Computed properties of Mo6ZnSn (Pm-3)

This crystal was built from Mo6HgSn (Pm-3; itself made from Mo3Ga by substitution) by replacing Hg by Zn.

Method
The geometry is from PBE (GPAW, 550 eV cutoff) under symmetry constraints. Values from the machine-learned potential PET-MAD-S 1.6 follow a separate relaxation.

Computing times, on virtual CPUs of a shared server
Method | k-points | One run
PBE (GPAW) | 8×8×8 | 2.9 min on 4 CPUs
PET-MAD-S 1.6 | n/a | 1.3 s on 1 CPU
One run is the wall time to compute the 8-atom cell from scratch, at fixed geometry with those k-points, plus any analysis of its bands, orbitals and charges, which differs between methods.

The density of states is a broadened average over interpolated bands, and can be 20% or more from the value at the Fermi level itself.

Structure
Cubic, Pm-3 (No. 200), with a = 5.036 Å
Mo 6g (0, 0.244, 1/2)
Sn 1b (1/2, 1/2, 1/2)
Zn 1a (0, 0, 0)

Properties
Property | PBE | PET-MAD-S 1.6
Formation energy (eV/atom) | 0.038 | 0.042
Volume per atom (Å³) | 15.97 | 15.69
Bulk modulus (GPa) | n/a | 194
Density of states at E_F (states/eV per atom) | 0.52 | n/a

It has no band gap in PBE, and the states at the Fermi level are mainly Mo d.

Stability
At 0 K, PET-MAD-S 1.6 finds no imaginary vibration in a supercell of 64 atoms. In PBE it is unstable against its elements.